KLaGe2O6 (I-42m)

This crystal was derived from KLaSn2O6 (I-42m; itself made from SrTiO3 by substitution) by replacing Sn by Ge.

Method
Our DFT code relaxed the cell in r2SCAN, with our DFT code's soft PAW datasets, plane waves to 500 eV, Gaussian smearing of 0.02 eV. That geometry also served for the hybrid HSE06@PBE (GPAW). A copy was also relaxed with PBEsol (VASP) and the machine-learned potential MACE-MPA-0.

Computing times, on virtual CPUs of a shared Intel Xeon (Granite Rapids) server
Method | k-points | One run
r2SCAN (our DFT code) | 6×6×6 | 78 s on 1 CPU
r2SCAN (VASP) | 6×6×6 | not given
PBEsol (VASP) | 6×6×6 | not given
r2SCAN+rVV10 (our DFT code) | 6×6×6 | 37 s on 1 CPU
HSE06@PBE (GPAW) | 3×3×3 | not given
MACE-MPA-0 | n/a | under 1 s on 1 CPU
One run is the wall time to compute the 10-atom cell from scratch, at fixed geometry with those k-points, plus any analysis of its bands, orbitals and charges, which differs between methods.

Structure
The crystal is tetragonal (I-42m). Its primitive cell in extended XYZ format, in Å:
10
Lattice="-2.6849 2.6849 3.8096 2.6849 -2.6849 3.8096 2.6849 2.6849 -3.8096" pbc="T T T"
O 1.413 1.413 1.874
O 1.272 -1.272 1.936
O -1.272 1.272 1.936
O 1.272 1.272 5.683
O 0 2.685 0
O 2.685 0 0
K 0 0 0
Ge 0 2.685 1.905
Ge 2.685 0 1.905
La 0 0 3.81

Ge has 6 O at 1.90 Å.

Stability
At 0 K, MACE-MPA-0 finds no imaginary vibration in a supercell of 80 atoms.

Properties
Band gap (eV): r2SCAN gives 1.10, HSE06@PBE gives 1.71, PBEsol gives 0.75
Formation energy (eV/atom): r2SCAN gives −2.284, PBEsol gives −2.203, MACE-MPA-0 gives −2.204
Volume per atom (Å³): r2SCAN gives 10.98, PBEsol gives 11.02, MACE-MPA-0 gives 11.44
Bulk modulus (GPa): MACE-MPA-0 gives 157
Harmonic-mean electron mass (m_e): r2SCAN gives 0.218, PBEsol gives 0.314

In r2SCAN the gap is direct; the valence edge is mainly O p; the conduction edge is mainly Ge s and O s. Local-orbital WC in the program SIESTA disagrees on the band gap, giving 0.30 eV.